Relaxed structures: Ba2CuZn3Sn4

In Ba2CuZn3Sn4, one Sn atom in 12 (site 1 of 3) was replaced by Al, Ge or Bi. All runs used one cell of 30 atoms, in which the atoms and the lattice relaxed.

Ba2CuZn3Sn4 (C222), relaxed in r2SCAN:
{"group": "C222", "cell": {"a": 6.677, "b": 6.683, "c": 11.227}, "sites": [["Ba", "4k", 0.25, 0.25, 0.7608], ["Cu", "2a", 0, 0, 0], ["Sn", "2c", 0, 0.5, 0.5], ["Sn", "2d", 0, 0, 0.5], ["Sn", "4k", 0.25, 0.25, 0.1209], ["Zn", "2b", 0, 0.5, 0], ["Zn", "4k", 0.25, 0.25, 0.361]]}

Ba2CuZn3Sn4 (C222), relaxed in PBEsol:
{"group": "C222", "cell": {"a": 6.605, "b": 6.606, "c": 11.085}, "sites": [["Ba", "4k", 0.25, 0.25, 0.7609], ["Cu", "2a", 0, 0, 0], ["Sn", "2c", 0, 0.5, 0.5], ["Sn", "2d", 0, 0, 0.5], ["Sn", "4k", 0.25, 0.25, 0.1207], ["Zn", "2b", 0, 0.5, 0], ["Zn", "4k", 0.25, 0.25, 0.3605]]}

Ba2CuZn3Sn4 (C222), relaxed in r2SCAN+SOC:
{"group": "C222", "cell": {"a": 6.677, "b": 6.683, "c": 11.221}, "sites": [["Ba", "4k", 0.25, 0.25, 0.7608], ["Cu", "2a", 0, 0, 0], ["Sn", "2c", 0, 0.5, 0.5], ["Sn", "2d", 0, 0, 0.5], ["Sn", "4k", 0.25, 0.25, 0.121], ["Zn", "2b", 0, 0.5, 0], ["Zn", "4k", 0.25, 0.25, 0.3611]]}

Ba2CuZn3Sn4 (C222), relaxed in HSE06:
{"group": "C222", "cell": {"a": 6.675, "b": 6.678, "c": 11.373}, "sites": [["Ba", "4k", 0.25, 0.25, 0.2391], ["Cu", "2a", 0, 0, 0], ["Sn", "2c", 0, 0.5, 0.5], ["Sn", "2d", 0, 0, 0.5], ["Sn", "4k", 0.25, 0.25, 0.8779], ["Zn", "2b", 0, 0.5, 0], ["Zn", "4k", 0.25, 0.25, 0.6412]]}

Ba2CuZn3Sn4 (C222), relaxed in HSE12s:
{"group": "C222", "cell": {"a": 6.69, "b": 6.692, "c": 11.402}, "sites": [["Ba", "4k", 0.25, 0.25, 0.2394], ["Cu", "2a", 0, 0, 0], ["Sn", "2c", 0, 0.5, 0.5], ["Sn", "2d", 0, 0, 0.5], ["Sn", "4k", 0.25, 0.25, 0.8775], ["Zn", "2b", 0, 0.5, 0], ["Zn", "4k", 0.25, 0.25, 0.6412]]}

Al substituting for Sn (site 1 of 3) in Ba2CuZn3Sn4 (C222), 1 in 12, relaxed in r2SCAN:
{"group": "C222", "cell": {"a": 6.619, "b": 19.97, "c": 11.229}, "sites": [["Al", "2d", 0, 0, 0.5], ["Ba", "4k", 0.25, 0.25, 0.2429], ["Ba", "8l", 0.2489, 0.4164, 0.7611], ["Cu", "2b", 0, 0.5, 0], ["Cu", "4g", 0, 0.1672, 0], ["Sn", "2c", 0, 0.5, 0.5], ["Sn", "4h", 0, 0.1624, 0.5], ["Sn", "4h", 0, 0.3363, 0.5], ["Sn", "4k", 0.25, 0.25, 0.8774], ["Sn", "8l", 0.2498, 0.0835, 0.1213], ["Zn", "2a", 0, 0, 0], ["Zn", "4g", 0, 0.3326, 0], ["Zn", "4k", 0.25, 0.25, 0.6357], ["Zn", "8l", 0.2386, 0.0782, 0.3624]]}

Al substituting for Sn (site 1 of 3) in Ba2CuZn3Sn4 (C222), 1 in 12, relaxed in PBEsol:
{"group": "C222", "cell": {"a": 6.552, "b": 19.753, "c": 11.076}, "sites": [["Al", "2d", 0, 0, 0.5], ["Ba", "4k", 0.25, 0.25, 0.2424], ["Ba", "8l", 0.2491, 0.4165, 0.7607], ["Cu", "2b", 0, 0.5, 0], ["Cu", "4g", 0, 0.1671, 0], ["Sn", "2c", 0, 0.5, 0.5], ["Sn", "4h", 0, 0.1631, 0.5], ["Sn", "4h", 0, 0.3359, 0.5], ["Sn", "4k", 0.25, 0.25, 0.8776], ["Sn", "8l", 0.2499, 0.0835, 0.1213], ["Zn", "2a", 0, 0, 0], ["Zn", "4g", 0, 0.3327, 0], ["Zn", "4k", 0.25, 0.25, 0.6363], ["Zn", "8l", 0.2385, 0.0783, 0.3621]]}

Al substituting for Sn (site 1 of 3) in Ba2CuZn3Sn4 (C222), 1 in 12, relaxed in r2SCAN+SOC:
{"group": "C222", "cell": {"a": 6.617, "b": 19.962, "c": 11.228}, "sites": [["Al", "2d", 0, 0, 0.5], ["Ba", "4k", 0.25, 0.25, 0.2431], ["Ba", "8l", 0.2489, 0.4164, 0.7611], ["Cu", "2b", 0, 0.5, 0], ["Cu", "4g", 0, 0.1674, 0], ["Sn", "2c", 0, 0.5, 0.5], ["Sn", "4h", 0, 0.1623, 0.5], ["Sn", "4h", 0, 0.3364, 0.5], ["Sn", "4k", 0.25, 0.25, 0.8771], ["Sn", "8l", 0.2497, 0.0836, 0.1213], ["Zn", "2a", 0, 0, 0], ["Zn", "4g", 0, 0.3325, 0], ["Zn", "4k", 0.25, 0.25, 0.6355], ["Zn", "8l", 0.2386, 0.0782, 0.3623]]}

Al substituting for Sn (site 1 of 3) in Ba2CuZn3Sn4 (C222), 1 in 12, relaxed in HSE06:
{"group": "C222", "cell": {"a": 6.62, "b": 20.009, "c": 11.35}, "sites": [["Al", "2d", 0, 0, 0.5], ["Ba", "4k", 0.25, 0.25, 0.2425], ["Ba", "8l", 0.2489, 0.4163, 0.7614], ["Cu", "2b", 0, 0.5, 0], ["Cu", "4g", 0, 0.1672, 0], ["Sn", "2c", 0, 0.5, 0.5], ["Sn", "4h", 0, 0.1623, 0.5], ["Sn", "4h", 0, 0.3364, 0.5], ["Sn", "4k", 0.25, 0.25, 0.8763], ["Sn", "8l", 0.2499, 0.0835, 0.1222], ["Zn", "2a", 0, 0, 0], ["Zn", "4g", 0, 0.3326, 0], ["Zn", "4k", 0.25, 0.25, 0.6374], ["Zn", "8l", 0.2394, 0.0785, 0.3601]]}

Al substituting for Sn (site 1 of 3) in Ba2CuZn3Sn4 (C222), 1 in 12, relaxed in HSE12s:
{"group": "C222", "cell": {"a": 6.633, "b": 20.049, "c": 11.385}, "sites": [["Al", "2d", 0, 0, 0.5], ["Ba", "4k", 0.25, 0.25, 0.2428], ["Ba", "8l", 0.2489, 0.4163, 0.7612], ["Cu", "2b", 0, 0.5, 0], ["Cu", "4g", 0, 0.1672, 0], ["Sn", "2c", 0, 0.5, 0.5], ["Sn", "4h", 0, 0.1622, 0.5], ["Sn", "4h", 0, 0.3365, 0.5], ["Sn", "4k", 0.25, 0.25, 0.8759], ["Sn", "8l", 0.2499, 0.0834, 0.1225], ["Zn", "2a", 0, 0, 0], ["Zn", "4g", 0, 0.3326, 0], ["Zn", "4k", 0.25, 0.25, 0.6374], ["Zn", "8l", 0.2399, 0.0786, 0.3599]]}

Ge substituting for Sn (site 1 of 3) in Ba2CuZn3Sn4 (C222), 1 in 12, relaxed in r2SCAN:
{"group": "C222", "cell": {"a": 6.667, "b": 19.976, "c": 11.154}, "sites": [["Ba", "4k", 0.25, 0.25, 0.24], ["Ba", "8l", 0.2498, 0.4169, 0.7571], ["Cu", "2b", 0, 0.5, 0], ["Cu", "4g", 0, 0.1654, 0], ["Ge", "2d", 0, 0, 0.5], ["Sn", "2c", 0, 0.5, 0.5], ["Sn", "4h", 0, 0.1663, 0.5], ["Sn", "4h", 0, 0.3339, 0.5], ["Sn", "4k", 0.25, 0.25, 0.8802], ["Sn", "8l", 0.2494, 0.0828, 0.1234], ["Zn", "2a", 0, 0, 0], ["Zn", "4g", 0, 0.3348, 0], ["Zn", "4k", 0.25, 0.25, 0.6388], ["Zn", "8l", 0.2392, 0.0798, 0.3666]]}

Ge substituting for Sn (site 1 of 3) in Ba2CuZn3Sn4 (C222), 1 in 12, relaxed in PBEsol:
{"group": "C222", "cell": {"a": 6.588, "b": 19.756, "c": 11.017}, "sites": [["Ba", "4k", 0.25, 0.25, 0.2398], ["Ba", "8l", 0.2498, 0.4168, 0.7574], ["Cu", "2b", 0, 0.5, 0], ["Cu", "4g", 0, 0.1652, 0], ["Ge", "2d", 0, 0, 0.5], ["Sn", "2c", 0, 0.5, 0.5], ["Sn", "4h", 0, 0.1662, 0.5], ["Sn", "4h", 0, 0.334, 0.5], ["Sn", "4k", 0.25, 0.25, 0.8806], ["Sn", "8l", 0.2496, 0.0827, 0.1234], ["Zn", "2a", 0, 0, 0], ["Zn", "4g", 0, 0.3349, 0], ["Zn", "4k", 0.25, 0.25, 0.6394], ["Zn", "8l", 0.2392, 0.0797, 0.3659]]}

Ge substituting for Sn (site 1 of 3) in Ba2CuZn3Sn4 (C222), 1 in 12, relaxed in r2SCAN+SOC:
{"group": "C222", "cell": {"a": 6.666, "b": 19.969, "c": 11.151}, "sites": [["Ba", "4k", 0.25, 0.25, 0.2399], ["Ba", "8l", 0.2498, 0.4168, 0.7571], ["Cu", "2b", 0, 0.5, 0], ["Cu", "4g", 0, 0.1653, 0], ["Ge", "2d", 0, 0, 0.5], ["Sn", "2c", 0, 0.5, 0.5], ["Sn", "4h", 0, 0.1663, 0.5], ["Sn", "4h", 0, 0.3339, 0.5], ["Sn", "4k", 0.25, 0.25, 0.8803], ["Sn", "8l", 0.2494, 0.0827, 0.1235], ["Zn", "2a", 0, 0, 0], ["Zn", "4g", 0, 0.3349, 0], ["Zn", "4k", 0.25, 0.25, 0.6388], ["Zn", "8l", 0.2392, 0.0797, 0.3667]]}

Ge substituting for Sn (site 1 of 3) in Ba2CuZn3Sn4 (C222), 1 in 12, relaxed in HSE06:
{"group": "C222", "cell": {"a": 6.667, "b": 19.964, "c": 11.298}, "sites": [["Ba", "4k", 0.25, 0.25, 0.24], ["Ba", "8l", 0.2494, 0.4167, 0.7574], ["Cu", "2b", 0, 0.5, 0], ["Cu", "4g", 0, 0.1654, 0], ["Ge", "2d", 0, 0, 0.5], ["Sn", "2c", 0, 0.5, 0.5], ["Sn", "4h", 0, 0.166, 0.5], ["Sn", "4h", 0, 0.3338, 0.5], ["Sn", "4k", 0.25, 0.25, 0.8791], ["Sn", "8l", 0.2495, 0.0827, 0.1245], ["Zn", "2a", 0, 0, 0], ["Zn", "4g", 0, 0.3347, 0], ["Zn", "4k", 0.25, 0.25, 0.6407], ["Zn", "8l", 0.24, 0.08, 0.3642]]}

Ge substituting for Sn (site 1 of 3) in Ba2CuZn3Sn4 (C222), 1 in 12, relaxed in HSE12s:
{"group": "C222", "cell": {"a": 6.681, "b": 20.005, "c": 11.328}, "sites": [["Ba", "4k", 0.25, 0.25, 0.2402], ["Ba", "8l", 0.2494, 0.4167, 0.7572], ["Cu", "2b", 0, 0.5, 0], ["Cu", "4g", 0, 0.1654, 0], ["Ge", "2d", 0, 0, 0.5], ["Sn", "2c", 0, 0.5, 0.5], ["Sn", "4h", 0, 0.1661, 0.5], ["Sn", "4h", 0, 0.3338, 0.5], ["Sn", "4k", 0.25, 0.25, 0.8787], ["Sn", "8l", 0.2495, 0.0828, 0.1248], ["Zn", "2a", 0, 0, 0], ["Zn", "4g", 0, 0.3347, 0], ["Zn", "4k", 0.25, 0.25, 0.6407], ["Zn", "8l", 0.24, 0.08, 0.3641]]}

Bi substituting for Sn (site 1 of 3) in Ba2CuZn3Sn4 (C222), 1 in 12, relaxed in r2SCAN:
{"group": "C222", "cell": {"a": 6.719, "b": 20.155, "c": 11.213}, "sites": [["Ba", "4k", 0.25, 0.25, 0.2374], ["Ba", "8l", 0.2496, 0.0836, 0.7614], ["Bi", "2d", 0, 0, 0.5], ["Cu", "2b", 0, 0.5, 0], ["Cu", "4g", 0, 0.1664, 0], ["Sn", "2c", 0, 0.5, 0.5], ["Sn", "4h", 0, 0.168, 0.5], ["Sn", "4h", 0, 0.3318, 0.5], ["Sn", "4k", 0.25, 0.25, 0.8797], ["Sn", "8l", 0.2498, 0.4169, 0.1207], ["Zn", "2a", 0, 0, 0], ["Zn", "4g", 0, 0.3335, 0], ["Zn", "4k", 0.25, 0.25, 0.6401], ["Zn", "8l", 0.2394, 0.4127, 0.3599]]}

Bi substituting for Sn (site 1 of 3) in Ba2CuZn3Sn4 (C222), 1 in 12, relaxed in PBEsol:
{"group": "C222", "cell": {"a": 6.644, "b": 19.95, "c": 11.061}, "sites": [["Ba", "4k", 0.25, 0.25, 0.2376], ["Ba", "8l", 0.2499, 0.0837, 0.7616], ["Bi", "2d", 0, 0, 0.5], ["Cu", "2b", 0, 0.5, 0], ["Cu", "4g", 0, 0.1665, 0], ["Sn", "2c", 0, 0.5, 0.5], ["Sn", "4h", 0, 0.1677, 0.5], ["Sn", "4h", 0, 0.3319, 0.5], ["Sn", "4k", 0.25, 0.25, 0.8799], ["Sn", "8l", 0.2499, 0.4169, 0.1202], ["Zn", "2a", 0, 0, 0], ["Zn", "4g", 0, 0.3335, 0], ["Zn", "4k", 0.25, 0.25, 0.6402], ["Zn", "8l", 0.2397, 0.4129, 0.3596]]}

Bi substituting for Sn (site 1 of 3) in Ba2CuZn3Sn4 (C222), 1 in 12, relaxed in r2SCAN+SOC:
{"group": "C222", "cell": {"a": 6.723, "b": 20.177, "c": 11.191}, "sites": [["Ba", "4k", 0.25, 0.25, 0.2371], ["Ba", "8l", 0.2495, 0.0836, 0.7613], ["Bi", "2d", 0, 0, 0.5], ["Cu", "2b", 0, 0.5, 0], ["Cu", "4g", 0, 0.1662, 0], ["Sn", "2c", 0, 0.5, 0.5], ["Sn", "4h", 0, 0.1683, 0.5], ["Sn", "4h", 0, 0.3314, 0.5], ["Sn", "4k", 0.25, 0.25, 0.8799], ["Sn", "8l", 0.2498, 0.4169, 0.1207], ["Zn", "2a", 0, 0, 0], ["Zn", "4g", 0, 0.3337, 0], ["Zn", "4k", 0.25, 0.25, 0.6401], ["Zn", "8l", 0.2383, 0.4123, 0.3603]]}

Bi substituting for Sn (site 1 of 3) in Ba2CuZn3Sn4 (C222), 1 in 12, relaxed in HSE06:
{"group": "C222", "cell": {"a": 6.727, "b": 20.112, "c": 11.357}, "sites": [["Ba", "4k", 0.25, 0.25, 0.2376], ["Ba", "8l", 0.2496, 0.0835, 0.7612], ["Bi", "2d", 0, 0, 0.5], ["Cu", "2b", 0, 0.5, 0], ["Cu", "4g", 0, 0.1665, 0], ["Sn", "2c", 0, 0.5, 0.5], ["Sn", "4h", 0, 0.168, 0.5], ["Sn", "4h", 0, 0.3321, 0.5], ["Sn", "4k", 0.25, 0.25, 0.8783], ["Sn", "8l", 0.2498, 0.4168, 0.1219], ["Zn", "2a", 0, 0, 0], ["Zn", "4g", 0, 0.3335, 0], ["Zn", "4k", 0.25, 0.25, 0.6418], ["Zn", "8l", 0.24, 0.4128, 0.3582]]}

Bi substituting for Sn (site 1 of 3) in Ba2CuZn3Sn4 (C222), 1 in 12, relaxed in HSE12s:
{"group": "C222", "cell": {"a": 6.74, "b": 20.153, "c": 11.388}, "sites": [["Ba", "4k", 0.25, 0.25, 0.2379], ["Ba", "8l", 0.2496, 0.0835, 0.7608], ["Bi", "2d", 0, 0, 0.5], ["Cu", "2b", 0, 0.5, 0], ["Cu", "4g", 0, 0.1664, 0], ["Sn", "2c", 0, 0.5, 0.5], ["Sn", "4h", 0, 0.1681, 0.5], ["Sn", "4h", 0, 0.3321, 0.5], ["Sn", "4k", 0.25, 0.25, 0.878], ["Sn", "8l", 0.2499, 0.4168, 0.1224], ["Zn", "2a", 0, 0, 0], ["Zn", "4g", 0, 0.3335, 0], ["Zn", "4k", 0.25, 0.25, 0.6419], ["Zn", "8l", 0.2403, 0.4128, 0.3583]]}
